Crystal record: Sr4CaZn (P4/mmm)

The starting structure is a calculated one from the Alexandria database (agm005909044).

Our DFT code relaxed the cell in PBEsol, with our DFT code's soft PAW datasets, plane waves to 420 eV, Gaussian smearing of 0.1 eV. That geometry also served for the hybrid HSE06 (our DFT code). A copy was also relaxed with the machine-learned potential PET-MAD-S 1.6 and r2SCAN (our DFT code).

Computing times, on virtual CPUs of a shared AMD EPYC server
Method | k-points | One run
PBEsol (our DFT code) | 9×9×2 | 32 s on 1 CPU
v2-sregTM (VASP) | 9×9×2 | not given
r2SCAN (our DFT code) | 9×9×2 | 27 s on 1 CPU
HSE06 (our DFT code) | 9×9×2 | 54 s on 4 CPUs
PET-MAD-S 1.6 | n/a | under 1 s on 1 CPU
One run is the wall time to compute the 6-atom cell from scratch, at fixed geometry with those k-points, plus any analysis of its bands, orbitals and charges, which differs between methods.

HSE06 tends to make a metal's bands too wide and its moments too large, so a GGA is often nearer to measurement. The density of states is a broadened average over interpolated bands, and can be 20% or more from the value at the Fermi level itself.

The crystal is tetragonal (P4/mmm). Its primitive cell in POSCAR format:
Sr4CaZn
1.0
3.94 0 0
0 3.94 0
0 0 16.0806
Ca Zn Sr
1 1 4
Direct
0 0 0
0.5 0.5 0.5
0 0 0.3861
0 0 0.6139
0.5 0.5 0.1843
0.5 0.5 0.8157

Formation energy (eV/atom): PBEsol gives −0.041, PET-MAD-S 1.6 gives −0.046, r2SCAN gives −0.051
Volume per atom (Å³): PBEsol gives 41.60, PET-MAD-S 1.6 gives 44.38, r2SCAN gives 44.46
Bulk modulus (GPa): PBEsol gives 17, PET-MAD-S 1.6 gives 14, r2SCAN gives 16
Density of states at E_F (states/eV per atom): PBEsol gives 1.13, HSE06 gives 0.93, r2SCAN gives 1.13
Shear modulus (GPa): PBEsol gives 10, PET-MAD-S 1.6 gives 11, r2SCAN gives 10
Debye temperature from elasticity (K): PBEsol gives 177, PET-MAD-S 1.6 gives 183, r2SCAN gives 173
Highest phonon at Γ (cm⁻¹): PBEsol gives 126, PET-MAD-S 1.6 gives 131, r2SCAN gives 125

It has no band gap in PBEsol. It has none in HSE06 either.

At 0 K, PBEsol finds no imaginary vibration at the zone centre.